Computed properties of Ag11CuSn4 (Fmm2)

The starting structure is that of Ag3Sn (Pmmn), with 1/12 of the Ag replaced by Cu in one ordered arrangement.

Method
The geometry is from r2SCAN (our DFT code, 500 eV cutoff) under symmetry constraints. Values from PBE (our DFT code) and the machine-learned potential PET-OMAD-S follow a separate relaxation.

Computing times, on virtual CPUs of a shared Intel Xeon (Granite Rapids) server
Method | k-points | One run
r2SCAN (our DFT code) | 5×5×5 | 2.1 min on 6 CPUs
r2SCAN (VASP) | 5×5×5 | not given
PBE (our DFT code) | 5×5×5 | 3.8 min on 2 CPUs
r2SCAN+SOC (our DFT code) | 5×5×5 | 12 min on 6 CPUs
PET-OMAD-S | n/a | under 1 s on 1 CPU
One run is the wall time to compute the 16-atom cell from scratch, at fixed geometry with those k-points, plus any analysis of its bands, orbitals and charges, which differs between methods.

The density of states is a broadened average over interpolated bands, and can be 20% or more from the value at the Fermi level itself.

Structure
{"space_group": "Fmm2 (No. 42)", "abc_angstrom": [9.546, 11.896, 10.398], "angles": [90, 90, 90], "sites": [["Cu", "4a", 0, 0, 0.9147], ["Ag", "8b", 0.25, 0.25, 0.0883], ["Ag", "8c", 0, 0.1252, 0.1694], ["Ag", "16e", 0.2522, 0.1233, 0.3315], ["Ag", "4a", 0, 0, 0.4147], ["Ag", "8c", 0, 0.3789, 0.1705], ["Sn", "8c", 0, 0.2552, 0.4161], ["Sn", "8d", 0.2433, 0, 0.0781]]}

Properties
Method | Formation energy (eV/atom) | Volume per atom (Å³) | Bulk modulus (GPa) | Density of states within 0.4 eV of E_F (states/eV per atom)
r2SCAN | 0.037 | 18.45 | n/a | 0.24
PBE | −0.006 | 19.06 | n/a | 0.26
PET-OMAD-S | −0.029 | 17.77 | 93 | n/a

It has no band gap in r2SCAN.

Stability
At 0 K, PET-OMAD-S finds no imaginary vibration in a supercell of 32 atoms. In r2SCAN it is unstable against its elements.